Relaxed structures: Pd3Au7

The amount of Pt in Pd3Au7 was varied, by putting it in place of one Au atom (site 3 of 4) in cells of 50, 20 and 10 atoms. In each cell the atoms and the lattice relaxed.

Pd3Au7 (C2/m), relaxed in PBEsol (our DFT code):
{"group": "C2/m", "cell": {"a": 14.461, "b": 4.028, "c": 5.68, "beta": 101.78}, "sites": [["Au", "2c", 0, 0, 0.5], ["Au", "4i", 0.0998, 0.5, 0.8022], ["Au", "4i", 0.1018, 0.5, 0.3035], ["Au", "4i", 0.2002, 0, 0.1046], ["Pd", "2a", 0, 0, 0], ["Pd", "4i", 0.2002, 0, 0.6016]]}

Pd3Au7 (C2/m), relaxed in OFR2 (VASP):
{"group": "C2/m", "cell": {"a": 14.493, "b": 4.047, "c": 5.694, "beta": 101.92}, "sites": [["Au", "2c", 0, 0, 0.5], ["Au", "4i", 0.0998, 0.5, 0.8024], ["Au", "4i", 0.102, 0.5, 0.3038], ["Au", "4i", 0.2002, 0, 0.1051], ["Pd", "2a", 0, 0, 0], ["Pd", "4i", 0.2001, 0, 0.602]]}

Pd3Au7 (C2/m), relaxed in HSE06 (our DFT code):
{"group": "C2/m", "cell": {"a": 14.59, "b": 4.087, "c": 5.732, "beta": 101.98}, "sites": [["Au", "2c", 0, 0, 0.5], ["Au", "4i", 0.0999, 0.5, 0.803], ["Au", "4i", 0.1019, 0.5, 0.3044], ["Au", "4i", 0.2001, 0, 0.1054], ["Pd", "2a", 0, 0, 0], ["Pd", "4i", 0.1999, 0, 0.6031]]}

Pt substituting for Au (site 3 of 4) in Pd3Au7 (C2/m), 2.86% Pt, relaxed in r2SCAN (our DFT code):
50
Lattice="-7.2818 6.1397 -0.0121 -1.1896 -8.1847 5.5859 6.086 6.1339 5.5918" pbc="T T T"
Au -1.69 2.05 1.098
Au 1.114 2.058 1.703
Au -6.16 4.094 1.687
Pd -3.38 -0.008 2.214
Pd -3.391 4.103 2.213
Au -0.593 -4.091 2.794
Au -0.587 -0.003 2.795
Au -0.619 4.105 2.804
Pd -5.062 6.142 3.349
Pd -5.078 2.051 3.361
Pd 2.191 4.091 3.368
Au -2.312 -2.049 3.896
Au -2.311 2.034 3.883
Pt -2.308 6.138 3.88
Au 0.507 -2.042 4.484
Au -6.788 0.008 4.476
Au 0.5 2.038 4.484
Au 0.472 6.132 4.488
Au -3.982 -4.093 4.992
Au -3.984 -0.004 4.991
Au 3.32 2.026 4.985
Au -3.957 4.112 4.973
Au 3.284 6.137 4.996
Pd -1.192 -4.086 5.59
Pd -1.196 -0.01 5.591
Pd -1.188 4.089 5.581
Pd -1.193 8.176 5.583
Au -5.697 -2.042 6.155
Au 1.596 -0.002 6.178
Au -5.675 2.055 6.163
Au 1.601 4.076 6.17
Au 1.595 8.181 6.178
Au -2.895 -2.047 6.706
Au -2.881 2.044 6.681
Au 4.4 4.084 6.692
Au -2.865 6.137 6.657
Au -0.067 -2.049 7.287
Au -0.08 2.033 7.286
Au -0.059 6.132 7.294
Pd 2.705 -2.041 7.801
Pd -4.586 -0.004 7.798
Pd 2.7 2.038 7.803
Au -1.812 -0.018 8.39
Au -1.787 4.093 8.371
Pd 1.004 4.081 8.949
Pd 0.994 -0.006 8.956
Au 3.773 -0.001 9.464
Au -3.512 2.056 9.464
Au -0.705 2.04 10.066
Pd 4.885 -2.043 11.175

Pt substituting for Au (site 3 of 4) in Pd3Au7 (C2/m), 2.86% Pt, relaxed in PBEsol (our DFT code):
50
Lattice="-7.2167 6.0593 -0.0208 -1.1779 -8.0843 5.5424 6.0437 6.06 5.5538" pbc="T T T"
Au -1.674 2.023 1.091
Au 1.108 2.03 1.687
Au -6.105 4.039 1.663
Pd -3.354 -0.009 2.198
Pd -3.359 4.05 2.199
Au -0.588 -4.041 2.771
Au -0.58 -0.003 2.771
Au -0.605 4.051 2.778
Pd -5.027 2.021 3.323
Pd 2.183 4.041 3.338
Pd -5.01 6.062 3.315
Au -2.287 -2.025 3.864
Au -2.285 2.008 3.854
Pt -2.282 6.059 3.851
Au 0.506 -2.018 4.446
Au -6.724 0.003 4.43
Au 0.501 2.014 4.446
Au 0.48 6.055 4.447
Au -3.922 4.054 4.938
Au -3.946 -4.045 4.955
Au -3.945 -0.007 4.954
Au 3.293 2.005 4.958
Au 3.267 6.061 4.966
Pd -1.177 -4.038 5.545
Pd -1.179 -0.01 5.545
Pd -1.173 4.04 5.533
Pd -1.174 8.071 5.534
Au -5.639 -2.021 6.098
Au 1.59 -0.002 6.126
Au -5.619 2.023 6.104
Au 1.595 4.028 6.118
Au 1.593 8.079 6.124
Au -2.849 2.016 6.629
Au 4.371 4.035 6.647
Au -2.835 6.058 6.609
Au -2.862 -2.025 6.65
Au -0.062 -2.025 7.226
Au -0.071 2.009 7.225
Au -0.052 6.055 7.229
Pd -4.539 -0.009 7.74
Pd 2.685 -2.017 7.75
Pd 2.682 2.013 7.751
Au -1.783 -0.019 8.32
Au -1.761 4.039 8.303
Pd 1.001 -0.007 8.883
Pd 1.011 4.03 8.876
Au 3.753 -0.001 9.401
Au -3.467 2.025 9.391
Au -0.685 2.013 9.984
Pd 4.857 -2.018 11.094

Pt substituting for Au (site 3 of 4) in Pd3Au7 (C2/m), 2.86% Pt, relaxed in HSE06 (our DFT code):
50
Lattice="-7.2881 6.1464 -0.0107 -1.1911 -8.1929 5.59 6.0866 6.1362 5.5887" pbc="T T T"
Au -1.692 2.051 1.098
Au 1.112 2.057 1.702
Au -6.167 4.097 1.69
Pd -3.381 -0.008 2.214
Pd -3.393 4.105 2.211
Au -0.594 -4.095 2.797
Au -0.589 -0.004 2.796
Au -0.623 4.108 2.804
Pd -5.086 2.052 3.366
Pd 2.187 4.093 3.368
Pd -5.071 6.147 3.352
Au -2.313 -2.051 3.897
Au -2.314 2.036 3.884
Pt -2.31 6.143 3.88
Au 0.506 -2.045 4.487
Au -6.795 0.008 4.48
Au 0.499 2.039 4.484
Au 0.468 6.136 4.488
Au -3.986 -4.097 4.998
Au -3.989 -0.005 4.996
Au 3.321 2.024 4.985
Au -3.962 4.116 4.975
Au 3.283 6.14 4.995
Pd -1.194 -4.091 5.593
Pd -1.199 -0.011 5.594
Pd -1.192 4.09 5.583
Pd -1.198 8.184 5.584
Au -5.702 -2.045 6.159
Au 1.596 -0.004 6.176
Au -5.683 2.056 6.165
Au 1.599 4.079 6.167
Au 1.592 8.186 6.174
Au -2.9 -2.05 6.71
Au -2.887 2.045 6.683
Au 4.399 4.085 6.689
Au -2.87 6.141 6.657
Au -0.072 -2.053 7.291
Au -0.084 2.033 7.287
Au -0.066 6.135 7.293
Pd 2.707 -2.046 7.8
Pd -4.591 -0.004 7.799
Pd 2.701 2.037 7.801
Au -1.818 -0.02 8.394
Au -1.793 4.094 8.373
Pd 0.989 -0.009 8.96
Pd 0.998 4.081 8.951
Au 3.773 -0.005 9.465
Au -3.518 2.054 9.467
Au -0.71 2.039 10.069
Pd 4.885 -2.05 11.176

Pt substituting for Au (site 3 of 4) in Pd3Au7 (C2/m), 7.14% Pt, relaxed in r2SCAN (our DFT code):
20
Lattice="-1.1231 4.0911 5.5869 -1.1205 -4.0912 5.5876 7.2314 -2.0479 0.0914" pbc="T T T"
Pd 3.895 -2.039 2.275
Au 6.659 -2.031 2.901
Pd 2.242 0.002 3.397
Au 4.976 -4.093 3.96
Pt 4.982 -0.001 3.96
Au 0.544 -2.04 4.506
Au 0.523 2.039 4.507
Au 3.35 -2.028 5.039
Au 3.34 2.025 5.036
Pd 6.104 -2.044 5.688
Pd 6.104 2.039 5.68
Au 1.661 -4.098 6.192
Au 1.652 0.005 6.218
Au 4.452 0.001 6.749
Au 4.438 -4.096 6.775
Au 0.016 -2.051 7.302
Au 0.004 2.05 7.325
Pd 2.775 -2.054 7.856
Au 5.531 -2.065 8.486
Pd 1.093 -0.005 8.99

Pt substituting for Au (site 3 of 4) in Pd3Au7 (C2/m), 7.14% Pt, relaxed in PBEsol (our DFT code):
20
Lattice="-1.1186 4.0435 5.5397 -1.1178 -4.045 5.541 7.1693 -2.0228 0.0831" pbc="T T T"
Pd 3.856 -2.014 2.26
Au 6.601 -2.009 2.864
Pd 2.221 0.002 3.364
Au 4.931 -4.045 3.926
Pt 4.933 -0.001 3.924
Au 0.534 -2.018 4.462
Au 0.517 2.016 4.461
Au 3.31 -2.007 5.002
Au 3.304 2.005 4.999
Pd 6.045 -2.016 5.628
Pd 6.046 2.013 5.621
Au 1.639 -4.05 6.135
Au 1.632 0.004 6.158
Au 4.393 -4.048 6.713
Au 4.403 0.001 6.693
Au 0.006 -2.028 7.235
Au -0.003 2.025 7.254
Pd 2.739 -2.032 7.795
Au 5.478 -2.038 8.403
Pd 1.079 -0.005 8.906

Pt substituting for Au (site 3 of 4) in Pd3Au7 (C2/m), 7.14% Pt, relaxed in HSE06 (our DFT code):
20
Lattice="-1.1295 4.0998 5.585 -1.1262 -4.0989 5.5849 7.2332 -2.0525 0.0837" pbc="T T T"
Pd 7.229 -2.055 0.088
Pd 3.896 -2.045 2.265
Au 6.656 -2.036 2.894
Pd 2.235 0.002 3.394
Au 4.974 -4.102 3.951
Pt 4.982 -0.001 3.951
Au 0.54 -2.045 4.504
Au 0.517 2.045 4.506
Au 3.348 -2.031 5.032
Au 3.337 2.029 5.029
Pd 6.101 -2.049 5.68
Au 1.655 -4.105 6.186
Au 1.648 0.004 6.21
Au 4.447 0.001 6.737
Au 4.431 -4.104 6.766
Au 0.006 -2.054 7.301
Au -0.005 2.054 7.321
Pd 2.769 -2.057 7.843
Au 5.522 -2.068 8.476
Pd 1.081 -0.005 8.985

Pt substituting for Au (site 3 of 4) in Pd3Au7 (C2/m), 14.3% Pt, relaxed in r2SCAN (our DFT code):
10
Lattice="0 4.0235 0 -1.1559 0 5.6309 7.2509 2.0118 0.0513" pbc="T T T"
Au 2.783 4.024 0.604
Au 5.573 4.024 1.154
Au 1.125 2.012 1.724
Pd 3.892 2.012 2.293
Au 6.651 2.012 2.88
Pd 2.23 4.024 3.408
Pt 4.972 4.024 3.963
Au 0.506 2.012 4.524
Au 3.331 2.012 5.059
Pd 6.085 2.012 5.67

Pt substituting for Au (site 3 of 4) in Pd3Au7 (C2/m), 14.3% Pt, relaxed in PBEsol (our DFT code):
10
Lattice="0 3.9809 0 -1.1593 0 5.5759 7.2026 1.9905 0.0365" pbc="T T T"
Au 2.763 3.981 0.592
Au 5.533 3.981 1.134
Au 1.113 1.99 1.698
Pd 3.862 1.99 2.27
Au 6.607 1.99 2.832
Pd 2.21 3.981 3.367
Pt 4.931 3.981 3.917
Au 0.496 1.99 4.473
Au 3.292 1.99 5.009
Pd 6.031 1.99 5.595

Pt substituting for Au (site 3 of 4) in Pd3Au7 (C2/m), 14.3% Pt, relaxed in OFR2 (VASP):
10
Lattice="0 3.9939 0 -1.16 0 5.5937 7.2146 1.997 0.0383" pbc="T T T"
Au 2.768 3.994 0.595
Au 5.544 3.994 1.138
Au 1.117 1.997 1.706
Pd 3.869 1.997 2.277
Au 6.617 1.997 2.844
Pd 2.214 3.994 3.378
Pt 4.939 3.994 3.929
Au 0.496 1.997 4.489
Au 3.301 1.997 5.023
Pd 6.043 1.997 5.615

Pt substituting for Au (site 3 of 4) in Pd3Au7 (C2/m), 14.3% Pt, relaxed in HSE06 (our DFT code):
10
Lattice="0 4.0543 0 -1.0994 0 5.625 7.201 2.0271 0.1139" pbc="T T T"
Pd 7.198 2.027 0.123
Au 2.769 4.054 0.62
Au 5.545 4.054 1.201
Au 1.129 2.027 1.746
Pd 3.883 2.027 2.301
Au 6.621 2.027 2.953
Pd 2.242 4.054 3.431
Pt 4.973 4.054 4.005
Au 0.537 2.027 4.538
Au 3.362 2.027 5.078

Pt substituting for Au (site 3 of 4) in Pd3Au7 (C2/m), 14.3% Pt, relaxed in optB88-vdW (CP2K):
10
Lattice="0 4.0669 0 -1.162 0 5.6741 7.3272 2.0335 0.0595" pbc="T T T"
Au 2.812 4.067 0.609
Au 5.633 4.067 1.17
Au 1.138 2.033 1.737
Pd 3.935 2.033 2.317
Au 6.728 2.033 2.907
Pd 2.258 4.067 3.436
Pt 5.029 4.067 4.002
Au 0.517 2.033 4.559
Au 3.368 2.033 5.108
Pd 6.155 2.033 5.721
